Computed properties of Zr2Zn2AlIn3 (Fmmm)

This crystal was modelled from ZrAuAl2 (P4/mmm) by replacing Au by Zn, then replacing 75% of the Al by In in an ordered pattern.

Structure relaxed by r2SCAN in a DFT program. Relaxed separately: the hybrid HSE06, PBEsol and the machine-learned potential PET-OMat-S.

Computing times, on virtual CPUs of a shared AMD EPYC server
Method | k-points | One run
r2SCAN | 9×9×9 | 1.9 min on 1 CPU
PBEsol | 9×9×9 | 62 s on 1 CPU
r2SCAN+SOC | 9×9×9 | 2.2 min on 8 CPUs
HSE06 | 7×7×7 | 35 s on 8 CPUs
PET-OMat-S | n/a | under 1 s on 1 CPU
One run is the wall time to compute the 8-atom cell from scratch, at fixed geometry with those k-points, plus any analysis of its bands, orbitals and charges, which differs between methods.

HSE06 tends to make a metal's bands too wide and its moments too large, so a GGA is often nearer to measurement. The density of states is a broadened average over interpolated bands, and can be 20% or more from the value at the Fermi level itself.

data_Zr2Zn2AlIn3
_symmetry_space_group_name_H-M 'Fmmm'
_symmetry_Int_Tables_number 69
_cell_length_a 8.459
_cell_length_b 8.464
_cell_length_c 8.579
_cell_angle_alpha 90
_cell_angle_beta 90
_cell_angle_gamma 90
loop_
_atom_site_label
_atom_site_fract_x
_atom_site_fract_y
_atom_site_fract_z
In1 0.25 0 0.25
Al1 0 0 0
In2 0 0 0.5
Zr1 0.25 0.25 0
Zn1 0 0.25 0.25

At 0 K, r2SCAN finds no imaginary vibration at the zone centre. Its r2SCAN energy of mixing from ZrZnAl2 and ZrZnIn2 in the P4/mmm structure is +23 meV/atom.

Property | r2SCAN | HSE06 | PBEsol | PET-OMat-S
Formation energy (eV/atom) | −0.370 | −0.371 | −0.344 | −0.303
Volume per atom (Å³) | 19.19 | 19.29 | 18.75 | 19.68
Bulk modulus (GPa) | n/a | 97 | 101 | 87
Density of states within 0.4 eV of E_F (states/eV per atom) | 0.25 | 0.22 | 0.27 | n/a
Shear modulus (GPa) | n/a | 64 | 65 | 51
Debye temperature from elasticity (K) | n/a | 361 | 363 | 325

It has no band gap in r2SCAN, and the states at the Fermi level are mainly Zr d and In p. It has none in HSE06 either.